Computed properties of VCrC (P3m1)

This crystal was derived from HfCrC (P3m1; itself made from Nb2C by substitution) by replacing Hf by V.

Method
r2SCAN: meta-GGA DFT (our DFT code), gave the structure
HSE06: hybrid DFT (our DFT code), relaxed for itself
PBEsol: plane-wave DFT (our DFT code), relaxed for itself
MACE-MPA-0: machine-learned potential, relaxed for itself

Computing times, on virtual CPUs of a shared Intel Xeon server
Method | k-points | One run
r2SCAN (our DFT code) | 14×14×8 | 74 s on 1 CPU
PBEsol (our DFT code) | 14×14×8 | 60 s on 1 CPU
TPSS (Quantum ESPRESSO) | 14×14×8 | not given
rMS-RPBEl (VASP) | 14×14×8 | not given
HSE12 (our DFT code) | 11×11×7 | 1.9 min on 2 CPUs
HSE06 (our DFT code) | 11×11×7 | 98 s on 2 CPUs
RPA@PBEsol (VASP) | n/a | not given
MACE-MPA-0 | n/a | under 1 s on 1 CPU
PBEsol+DMFT (w2dynamics) | 22×22×14 | not given
One run is the wall time to compute the 3-atom cell from scratch, at fixed geometry with those k-points, plus any analysis of its bands, orbitals and charges, which differs between methods. The RPA's time for a cell covers about twenty starts of its program, on the primitive cell and several k-meshes, which count as one run. DMFT's k-points and times are for primitive cells, which can have fewer atoms, and one run covers its bands and all the iterations of its loop.

The properties listed below are for a state with no moment on Cr. The formation energy's elemental references include diamond-cubic C. HSE06 tends to make a metal's bands too wide and its moments too large, so a GGA is often nearer to measurement. The density of states is a broadened average over interpolated bands, and can be 20% or more from the value at the Fermi level itself.

Properties
Formation energy (eV/atom): r2SCAN gives −0.284, HSE06 gives −0.013, PBEsol gives −0.359, MACE-MPA-0 gives −0.291
Volume per atom (Å³): r2SCAN gives 10.17, HSE06 gives 9.88, PBEsol gives 10.01, MACE-MPA-0 gives 10.27
Bulk modulus (GPa): HSE06 gives 276, PBEsol gives 250, MACE-MPA-0 gives 274
Density of states at E_F (states/eV per atom): r2SCAN gives 0.55, HSE06 gives 0.40, PBEsol gives 0.55
Shear modulus (GPa): HSE06 gives 162, PBEsol gives 157, MACE-MPA-0 gives 112
Debye temperature from elasticity (K): HSE06 gives 774, PBEsol gives 761, MACE-MPA-0 gives 653
Highest phonon at Γ (cm⁻¹): r2SCAN gives 697, PBEsol gives 724, MACE-MPA-0 gives 648

It has no band gap in r2SCAN, and the states at the Fermi level are mainly Cr d and V d. It has none in HSE12 or HSE06 either. Dynamical mean-field theory (PBEsol+DMFT in w2dynamics; U = 4.5 eV and J = 0.7 eV on Cr d; U = 4.9 eV and J = 0.64 eV on V d) describes the paramagnet at 600 K. Such results depend on U and J. The paramagnet is a Fermi liquid. It has a mass enhancement of 1.2 and no large unscreened d moment.

Stability
At 0 K, r2SCAN finds no imaginary vibration at the zone centre. The RPA's numerical error is about 5 meV per atom in a crystal with a clear gap and 15 in one without (40 in a magnetic metal), or at times three times that, so it doesn't resolve smaller differences. Its formation energies count from magnetic elements whose own energies can be 0.1 to 0.2 eV per atom off. In RPA@PBEsol (VASP), at the r2SCAN geometry and so with some strain energy, this crystal's formation energy from the elements is −0.316 eV/atom.

Structure
The crystal is trigonal (P3m1). Its primitive cell in POSCAR format:
VCrC
1.0
2.8515 0 0
-1.4257 2.4695 0
0 0 4.3308
C Cr V
1 1 1
Direct
0 0 0.0071
0.3333 0.6667 0.2501
0.6667 0.3333 0.7428